Li3NiO2 (P42/mnm)

Li3NiO2 was built from K3NiO2 (P42/mnm) by replacing K by Li.

How was it computed?
r2SCAN: meta-GGA DFT (VASP), gave the structure
HSE06: hybrid DFT (VASP), at the r2SCAN geometry
PBEsol: plane-wave DFT (Quantum ESPRESSO), relaxed for itself

Computing times, on virtual CPUs of a shared Intel Xeon server
Method | k-points | One run
r2SCAN (VASP) | 6×6×6 | not given
PBEsol (Quantum ESPRESSO) | 6×6×6 | 2 min on 8 CPUs
rSCAN (VASP) | 6×6×6 | not given
mBEEF (VASP) | 6×6×6 | not given
HSE06 (VASP) | 4×4×3 | not given
N12-SX (VASP) | 4×4×3 | not given
PBEsol+DMFT (w2dynamics) | 8×8×6 | not given
One run is the wall time to compute the 12-atom cell from scratch, at fixed geometry with those k-points, plus any analysis of its bands, orbitals and charges, which differs between methods. DMFT's k-points and times are for primitive cells, which can have fewer atoms, and one run covers its bands and all the iterations of its loop.

A machine-learned potential finds that this structure, once disturbed, distorts and gains at least 20 meV per atom. Bulk Li3NiO2 was computed with parallel spins. At its relaxed geometry under PBEsol, one antiparallel start ends about 45 meV per magnetic atom higher, and no other order was tried.

Where are the atoms?
The crystal is tetragonal (P42/mnm). Its primitive cell in fractional coordinates:
a, b, c = 4.932, 4.932, 5.268 Å; α, β, γ = 90°, 90°, 90°
O 0.2499 0.2499 0
O 0.7501 0.7501 0
O 0.2501 0.7499 0.5
O 0.7499 0.2501 0.5
Li 0 0 0
Li 0.5 0.5 0.5
Li 0 0.5 0.25
Li 0 0.5 0.75
Li 0.5 0 0.25
Li 0.5 0 0.75
Ni 0 0 0.5
Ni 0.5 0.5 0

What does the calculation predict?
Property | r2SCAN | HSE06 | PBEsol
Band gap (eV) | 0.86 | 3.54 | 0.00
Formation energy (eV/atom) | −1.499 | n/a | −1.337
Spin moment per atom (μB) | 0.17 | 0.17 | 0.17
Volume per atom (Å³) | 10.68 | n/a | 10.59

In r2SCAN the valence edge is mainly Ni d; the conduction edge is mainly Ni d. Dynamical mean-field theory (PBEsol+DMFT in w2dynamics; U = 8.9 eV and J = 0.93 eV on Ni d; a static U of 8 eV on O p) describes the paramagnet at 600 K. Such results depend on U and J, and a gap is typically 0.6 eV off. The paramagnet is an insulator, whose states are 63% Ni d just below the gap and 98% just above. It has a gap of about 2.5 eV and unscreened d moments of up to 1.0 μB.

What is known of its stability?
At 0 K, the machine-learned potential SevenNet-0 finds it unstable, with imaginary vibration at the zone centre (down to 190i cm⁻¹).